Computed properties of LiSb2NbO6 (P4mm)

LiSb2NbO6 was derived from NaBi2NbO6 (P4mm; itself made from SrTiO3 by substitution) by replacing Bi by Sb, then replacing Na by Li.

How was it computed?
We optimised the atoms and lattice with plane-wave PBE+D3(BJ) in VASP, keeping the symmetry. We then ran G0W0@PBE (VASP) on the result. For comparison we relaxed it with the machine-learned potential SevenNet-0+D3(BJ).

Computing times, on virtual CPUs of a shared server
Method | k-points | One run
PBE+D3(BJ) (VASP) | 7×7×3 | 86 s on 1 CPU
r2SCAN+rVV10 (VASP) | 7×7×3 | 4.3 min on 1 CPU
HSE06 (VASP) | 4×4×2 | 5.5 min on 4 CPUs
G0W0@PBE (VASP) | 3×3×1 | 4.7 min on 8 CPUs
SevenNet-0+D3(BJ) | n/a | under 1 s on 1 CPU
One run is the wall time to compute the 10-atom cell from scratch, at fixed geometry with those k-points, plus any analysis of its bands, orbitals and charges, which differs between methods.

A machine-learned potential finds that this structure, once disturbed, distorts and gains at least 197 meV per atom. The G0W0@PBE k-mesh misses a band edge, which was reached by a step of 0.21 eV along the PBE+D3(BJ) bands.

Where are the atoms?
The crystal is tetragonal (P4mm). Its primitive cell in POSCAR format:
LiSb2NbO6
1.0
3.8778 0 0
0 3.8778 0
0 0 9.5907
O Li Nb Sb
6 1 1 2
Direct
0 0.5 0.2194
0.5 0 0.2194
0.5 0.5 0.0166
0 0.5 0.6741
0.5 0 0.6741
0.5 0.5 0.4431
0 0 0.1338
0.5 0.5 0.2513
0.5 0.5 0.8107
0 0 0.5576

What does the calculation predict?
Method | Band gap (eV) | Formation energy (eV/atom) | Volume per atom (Å³) | Harmonic-mean electron mass (m_e)
PBE+D3(BJ) | 0.57 | −1.739 | 14.42 | 0.611
G0W0@PBE | 1.22 | n/a | n/a | n/a
SevenNet-0+D3(BJ) | n/a | −1.701 | 14.59 | n/a

In PBE+D3(BJ) the gap is indirect; the valence edge is mainly O p and Sb s; the conduction edge is mainly Sb p.

What is known of its stability?
At 0 K, PBE+D3(BJ) finds it unstable, with imaginary vibration at the zone centre (down to 118i cm⁻¹).